Computed properties of TaWCu2Rh2 (Imm2)

TaWCu2Rh2 was built from NbWRu2Co2 (Imm2; itself made from NbCo2 by substitution) by replacing Co by Rh, then replacing Ru by Cu, then replacing Nb by Ta.

How was it computed?
Structure relaxed by r2SCAN in our DFT code. Also run on that structure: the hybrid HSE06 (our DFT code). Relaxed separately: PBEsol (our DFT code) and the machine-learned potential PET-OMat-S.

Computing times, on virtual CPUs of a shared AMD EPYC server
Method | k-points | One run
r2SCAN (our DFT code) | 11×11×11 | 2.4 min on 1 CPU
r2SCAN (GPAW) | 11×11×11 | not given
PBEsol (our DFT code) | 11×11×11 | 1.7 min on 1 CPU
TM (VASP) | 11×11×11 | not given
r2SCAN+SOC (our DFT code) | 11×11×11 | 2.5 min on 2 CPUs
HSE06 (our DFT code) | 9×9×9 | 75 s on 8 CPUs
PET-OMat-S | n/a | under 1 s on 1 CPU
One run is the wall time to compute the 6-atom cell from scratch, at fixed geometry with those k-points, plus any analysis of its bands, orbitals and charges, which differs between methods.

A machine-learned potential finds that this structure, once disturbed, distorts and gains at least 8 meV per atom. HSE06 tends to make a metal's bands too wide and its moments too large, so a GGA is often nearer to measurement. The density of states is a broadened average over interpolated bands, and can be 20% or more from the value at the Fermi level itself.

What does the calculation predict?
Method | Formation energy (eV/atom) | Volume per atom (Å³) | Density of states at E_F (states/eV per atom) | Highest phonon at Γ (cm⁻¹)
r2SCAN | 0.037 | 14.01 | 0.90 | n/a
HSE06 | n/a | n/a | 0.69 | n/a
PBEsol | 0.026 | 13.83 | 0.94 | 399
PET-OMat-S | 0.020 | 14.25 | n/a | 386

It has no band gap in r2SCAN, and the states at the Fermi level are mainly Rh d and W d. It has none in HSE06 either.

What is known of its stability?
At 0 K, PBEsol finds it unstable, with imaginary vibration at the zone centre (down to 70i cm⁻¹). In r2SCAN it is unstable against its elements.

Where are the atoms?
data_TaWCu2Rh2
_symmetry_space_group_name_H-M 'Imm2'
_symmetry_Int_Tables_number 44
_cell_length_a 4.704
_cell_length_b 5.158
_cell_length_c 6.928
_cell_angle_alpha 90
_cell_angle_beta 90
_cell_angle_gamma 90
loop_
_atom_site_label
_atom_site_fract_x
_atom_site_fract_y
_atom_site_fract_z
Rh1 0 0.2481 0.6236
Ta1 0 0 0
Cu1 0.2507 0 0.3744
W1 0 0.5 0.254